Hexagonal LaYI3Br3 from first principles

This crystal was derived from La2Cl3Br3 (P-6; itself made from LaCl3 by substitution) by replacing Cl by I, then replacing 50% of the La by Y in an ordered pattern.

Method
VASP relaxed the cell in PBEsol, with PBE PAW potentials (Br, Y_sv, I, La), a 450 eV cutoff, Gaussian smearing of 0.02 eV. That geometry also served for the hybrid B3LYP (VASP) and rSCAN (Quantum ESPRESSO).

A machine-learned potential finds that this structure, once disturbed, distorts and gains at least 11 meV per atom. Spin-orbit coupling is left out of the properties listed below, though the crystal holds I. The formation energy's elemental references include the Br2 molecule and the I2 molecule.

Structure
The crystal is hexagonal (P-6). Its primitive cell in extended XYZ format, in Å:
8
Lattice="-7.1709 0 4.1401 7.1709 0 4.1401 0 4.3371 0" pbc="T T T"
I 0.571 2.169 5.695
I 1.954 2.169 1.787
I 4.646 2.169 4.938
Br -2.321 0 6.145
Br -0.689 0 3.077
Br -4.161 0 3.198
Y -2.39 2.169 4.14
La 2.39 0 4.14

Properties
Property | Method and value
Band gap (eV) | PBEsol gives 2.42, B3LYP gives 3.93, rSCAN gives 3.00
Formation energy (eV/atom) | PBEsol gives −1.885
Volume per atom (Å³) | PBEsol gives 32.19
Mean static permittivity | PBEsol gives 10.8
Bulk modulus (GPa) | PBEsol gives 28
Harmonic-mean electron mass (m_e) | PBEsol gives 1.103, rSCAN gives 0.966

In PBEsol the gap is direct; the valence edge is mainly I p and Br p. r2SCAN in the program GPAW has no result, as it didn't converge within the allowed steps. The machine-learned potential PET-OMAD-S has no result, as it relaxes the crystal to another structure.

Stability
At 0 K, PBEsol finds no imaginary vibration at the zone centre.

Computing times, on virtual CPUs of a shared server
Method | k-points | One run
PBEsol (VASP) | 3×3×5 | not given
rSCAN (Quantum ESPRESSO) | 3×3×5 | 5.3 min on 4 CPUs
B3LYP (VASP) | 2×2×3 | not given
One run is the wall time to compute the 8-atom cell from scratch, at fixed geometry with those k-points, plus any analysis of its bands, orbitals and charges, which differs between methods.